Relaxed structures: PbSrHfSnO6

Hydrostatic pressure was applied to PbSrHfSnO6. The atoms and the lattice relaxed at each pressure.

PbSrHfSnO6 (Pmmm), unstable to distortion according to a learned potential, relaxed in PBE:
{"group": "Pmmm", "cell": {"a": 4.157, "b": 5.828, "c": 5.838}, "sites": [["Hf", "1d", 0.5, 0, 0.5], ["O", "1c", 0, 0, 0.5], ["O", "1e", 0, 0.5, 0], ["O", "4v", 0.5, 0.2473, 0.2456], ["Pb", "1g", 0, 0.5, 0.5], ["Sn", "1f", 0.5, 0.5, 0], ["Sr", "1a", 0, 0, 0]]}

PbSrHfSnO6 (Pmmm), at 3 GPa, relaxed in PBE:
{"group": "Pmmm", "cell": {"a": 4.13, "b": 5.793, "c": 5.802}, "sites": [["Hf", "1d", 0.5, 0, 0.5], ["O", "1c", 0, 0, 0.5], ["O", "1e", 0, 0.5, 0], ["O", "4v", 0.5, 0.2473, 0.2454], ["Pb", "1g", 0, 0.5, 0.5], ["Sn", "1f", 0.5, 0.5, 0], ["Sr", "1a", 0, 0, 0]]}

PbSrHfSnO6 (Pmmm), at 6 GPa, relaxed in PBE:
{"group": "Pmmm", "cell": {"a": 4.106, "b": 5.76, "c": 5.77}, "sites": [["Hf", "1d", 0.5, 0, 0.5], ["O", "1c", 0, 0, 0.5], ["O", "1e", 0, 0.5, 0], ["O", "4v", 0.5, 0.2473, 0.2452], ["Pb", "1g", 0, 0.5, 0.5], ["Sn", "1f", 0.5, 0.5, 0], ["Sr", "1a", 0, 0, 0]]}

PbSrHfSnO6 (Pmmm), at 9 GPa, relaxed in PBE:
{"group": "Pmmm", "cell": {"a": 4.083, "b": 5.729, "c": 5.739}, "sites": [["Hf", "1d", 0.5, 0, 0.5], ["O", "1c", 0, 0, 0.5], ["O", "1e", 0, 0.5, 0], ["O", "4v", 0.5, 0.2473, 0.2451], ["Pb", "1g", 0, 0.5, 0.5], ["Sn", "1f", 0.5, 0.5, 0], ["Sr", "1a", 0, 0, 0]]}

PbSrHfSnO6 (Pmmm), at 12 GPa, relaxed in PBE:
{"group": "Pmmm", "cell": {"a": 4.062, "b": 5.701, "c": 5.711}, "sites": [["Hf", "1d", 0.5, 0, 0.5], ["O", "1c", 0, 0, 0.5], ["O", "1e", 0, 0.5, 0], ["O", "4v", 0.5, 0.2473, 0.2449], ["Pb", "1g", 0, 0.5, 0.5], ["Sn", "1f", 0.5, 0.5, 0], ["Sr", "1a", 0, 0, 0]]}
